Relaxed structures: Ni12AlAs3

The amount of Co in Ni12AlAs3 was varied, by putting it in place of one Ni atom (site 3 of 5) in cells of 32 and 16 atoms. In each cell the atoms and the lattice relaxed.

Co substituting for Ni (site 3 of 5) in Ni12AlAs3 (P4/mmm), 4.17% Co, relaxed in PBEsol:
{"group": "I4mm", "cell": {"a": 4.982, "c": 28.361}, "sites": [["Al", "4b", 0, 0.5, 0.0001], ["As", "4b", 0, 0.5, 0.1227], ["As", "4b", 0, 0.5, 0.2498], ["As", "4b", 0, 0.5, 0.3772], ["Co", "2a", 0, 0, 0.1264], ["Ni", "2a", 0, 0, 0.2505], ["Ni", "2a", 0, 0, 0.3738], ["Ni", "2a", 0, 0, 0.4999], ["Ni", "2a", 0, 0, 0.6261], ["Ni", "2a", 0, 0, 0.7501], ["Ni", "2a", 0, 0, 0.8738], ["Ni", "2a", 0, 0, 0.9996], ["Ni", "8c", 0.2494, 0.2494, 0.0626], ["Ni", "8c", 0.2496, 0.2496, 0.1879], ["Ni", "8c", 0.2498, 0.2498, 0.8125], ["Ni", "8c", 0.25, 0.25, 0.4371]]}

Co substituting for Ni (site 3 of 5) in Ni12AlAs3 (P4/mmm), 4.17% Co, relaxed in HSE06:
{"group": "I4mm", "cell": {"a": 4.982, "c": 28.353}, "sites": [["Al", "4b", 0, 0.5, 0.0003], ["As", "4b", 0, 0.5, 0.1224], ["As", "4b", 0, 0.5, 0.2497], ["As", "4b", 0, 0.5, 0.3775], ["Co", "2a", 0, 0, 0.1268], ["Ni", "2a", 0, 0, 0.2507], ["Ni", "2a", 0, 0, 0.3733], ["Ni", "2a", 0, 0, 0.5], ["Ni", "2a", 0, 0, 0.6263], ["Ni", "2a", 0, 0, 0.7501], ["Ni", "2a", 0, 0, 0.8735], ["Ni", "2a", 0, 0, 0.9993], ["Ni", "8c", 0.2487, 0.2487, 0.0628], ["Ni", "8c", 0.2493, 0.2493, 0.1883], ["Ni", "8c", 0.2497, 0.2497, 0.8123], ["Ni", "8c", 0.2498, 0.2498, 0.4367]]}

Co substituting for Ni (site 3 of 5) in Ni12AlAs3 (P4/mmm), 8.33% Co, spin-polarized, relaxed in PBEsol:
16
Lattice="3.5191 0 0 0 3.5191 0 0 0 14.1972" pbc="T T T"
Al 1.76 1.76 0.006
Ni 1.76 0 1.775
Ni 0 1.76 1.775
As 1.76 1.76 3.485
Co 0 0 3.584
Ni 1.76 0 5.336
Ni 0 1.76 5.336
Ni 0 0 7.109
As 1.76 1.76 7.09
Ni 1.76 0 8.873
Ni 0 1.76 8.873
Ni 0 0 10.614
As 1.76 1.76 10.713
Ni 1.76 0 12.411
Ni 0 1.76 12.411
Ni 0 0 14.188

Co substituting for Ni (site 3 of 5) in Ni12AlAs3 (P4/mmm), 8.33% Co, spin-polarized, relaxed in HSE06 (doubtful):
16
Lattice="3.5799 0 0 0 3.5799 0 0 0 14.3109" pbc="T T T"
Al 1.79 1.79 0.041
Ni 1.79 0 1.776
Ni 0 1.79 1.776
As 1.79 1.79 3.522
Co 0 0 3.592
Ni 1.79 0 5.361
Ni 0 1.79 5.361
As 1.79 1.79 7.065
Ni 0 0 7.196
Ni 1.79 0 8.956
Ni 0 1.79 8.956
Ni 0 0 10.725
As 1.79 1.79 10.793
Ni 1.79 0 12.536
Ni 0 1.79 12.536
Ni 0 0 14.296
